Relaxed structures: FeBO3

In FeBO3, every Fe atom was replaced by Al, V or In. Each began in the structure of FeBO3, and the atoms and the lattice relaxed within its symmetry.

FeBO3 (R-3c), spin-polarized, relaxed in r2SCAN (VASP):
{"group": "R-3c", "cell": {"a": 4.624, "c": 14.447}, "sites": [["B", "6a", 0, 0, 0.25], ["Fe", "6b", 0, 0, 0], ["O", "18e", 0, 0.2983, 0.25]]}

VBO3 (R-3), spin-polarized, not the ground state, relaxed in r2SCAN (VASP):
{"group": "R-3", "cell": {"a": 4.63, "c": 14.533}, "sites": [["B", "6c", 0, 0, 0.25], ["O", "18f", 0.0001, 0.7019, 0.75], ["V", "3a", 0, 0, 0], ["V", "3b", 0, 0, 0.5]]}

VBO3 (started in R-3), spin-polarized, not the ground state, relaxed in PBEsol (VASP):
{"group": "R-3c", "cell": {"a": 4.605, "c": 14.432}, "sites": [["B", "6a", 0, 0, 0.25], ["O", "18e", 0, 0.3008, 0.25], ["V", "6b", 0, 0, 0]]}

InBO3 (R-3c), held on the lattice of FeBO3, relaxed in r2SCAN (VASP):
{"group": "R-3c", "cell": {"a": 4.624, "c": 14.447}, "sites": [["B", "6a", 0, 0, 0.25], ["In", "6b", 0, 0, 0], ["O", "18e", 0, 0.2896, 0.75]]}

InBO3 (R-3c), held on the lattice of FeBO3, relaxed in PBEsol (VASP):
{"group": "R-3c", "cell": {"a": 4.612, "c": 14.323}, "sites": [["B", "6a", 0, 0, 0.25], ["In", "6b", 0, 0, 0], ["O", "18e", 0, 0.2906, 0.25]]}
